Computed properties of CsLaTeS (P1)

This crystal was derived from CsTbS2 (R-3m) by replacing Tb by La, then replacing 50% of the S by Te in an ordered pattern.

VASP relaxed the cell in HSE06, with PBE PAW potentials (S, Te_GW, Cs_sv, La), a 450 eV cutoff, Gaussian smearing of 0.02 eV, 25% exact exchange screened at 0.2 1/Å, and energies, forces and stresses corrected to twice the k-points along each axis by r2SCAN's change. A copy was also relaxed with r2SCAN (VASP) and the machine-learned potential PET-OMAD-S.

Computing times, on virtual CPUs of a shared AMD EPYC server
Method | k-points | One run
HSE06 (VASP) | 2×2×2 | 6.2 min on 16 CPUs
r2SCAN (VASP) | 4×4×3 | 4.7 min on 16 CPUs
N12-SX (VASP) | 2×2×2 | 4.2 min on 12 CPUs
PET-OMAD-S | n/a | under 1 s on 1 CPU
One run is the wall time to compute the 12-atom cell from scratch, at fixed geometry with those k-points, plus any analysis of its bands, orbitals and charges, which differs between methods. Semilocal runs correct the energies, forces and stresses of HSE06 (VASP) for a coarse k-mesh, and a single run's time leaves them out.

Spin-orbit coupling is left out of the properties listed below, though the crystal holds Te. The formation energy's elemental references include the S8 molecule. The HSE06 k-mesh is coarse, which can put its gap about 0.05 eV off.

The crystal is triclinic (P1). Its primitive cell in fractional coordinates:
a, b, c = 7.895, 7.867, 8.99 Å; α, β, γ = 107.8°, 81.64°, 120.25°
Te 0.6533 0.0866 0.2933
Te 0.3314 0.4333 0.2938
Te 0.3456 0.913 0.7163
S 0.0047 0.7773 0.3429
S 0.0009 0.2333 0.6721
S 0.6638 0.556 0.6732
Cs 0.9797 0.9805 0.994
Cs 0.316 0.6384 0.9878
Cs 0.7062 0.3716 0.0004
La 0.9844 0.5018 0.508
La 0.319 0.1712 0.509
La 0.6949 0.8369 0.5092

Property | HSE06 | r2SCAN | PET-OMAD-S
Band gap (eV) | 2.59 | 2.22 | n/a
Formation energy (eV/atom) | −1.864 | −1.957 | −1.576
Volume per atom (Å³) | 38.27 | 38.43 | 36.62
Bulk modulus (GPa) | n/a | n/a | 28

In HSE06 the gap is indirect; the valence edge is mainly Te p.

At 0 K, PET-OMAD-S finds no imaginary vibration at the zone centre. Its HSE06 energy of mixing from CsLaS2 and CsLaTe2 in the R-3m structure is +26 meV/atom.